Cubic Mg3CdN from first principles

Mg3CdN was derived from Ni3CdN (Pm-3m) by replacing Ni by Mg.

Method
PBE: plane-wave DFT (VASP), gave the structure
SevenNet-0: machine-learned potential, relaxed for itself

Computing times, on virtual CPUs of a shared server
Method | k-points | One run
PBE (VASP) | 9×9×9 | 43 s on 1 CPU
SevenNet-0 | n/a | under 1 s on 1 CPU
One run is the wall time to compute the 5-atom cell from scratch, at fixed geometry with those k-points, plus any analysis of its bands, orbitals and charges, which differs between methods.

The plasma energy is the unscreened one, from the bands' slopes on the Fermi surface, which was sampled on a fine grid of its own, and not on the k-mesh. It is not the plasmon's energy, which is shifted by transitions between bands. Among metals that have been measured, Drude fits to optical data mostly come within 10% of such values for simple and noble metals. They are up to about 40% lower for transition metals and their compounds, and lower still for strongly correlated ones. The product ρλ of resistivity and mean free path follows from the Fermi surface alone, which was sampled on a fine grid of its own, and not on the k-mesh. It assumes one mean free path λ for all electrons, and gives neither ρ nor λ by itself. The smaller it is, the less resistivity a thin film's or wire's surfaces add. As a guide to real films it is rough: among metals that have been measured, fits to resistivity against thickness match it for some, and are larger for most, at times tenfold.

Structure
The crystal is cubic (Pm-3m). Its primitive cell in extended XYZ format, in Å:
5
Lattice="4.3683 0 0 0 4.3683 0 0 0 4.3683" pbc="T T T"
N 2.184 2.184 2.184
Mg 2.184 2.184 0
Mg 2.184 0 2.184
Mg 0 2.184 2.184
Cd 0 0 0

Stability
At 0 K, SevenNet-0 finds it unstable, with imaginary vibration in a supercell of 40 atoms (down to 63i cm⁻¹).

Properties
Formation energy (eV/atom): PBE gives −0.337, SevenNet-0 gives −0.323
Volume per atom (Å³): PBE gives 16.67, SevenNet-0 gives 17.19
Drude plasma energy (mean over directions), in eV: PBE gives 4.37
Resistivity times mean free path, ρλ (mean over directions), in 10⁻¹⁶ Ω m²: PBE gives 17.7

It has no band gap in PBE, and the states at the Fermi level are mainly N p and Cd p.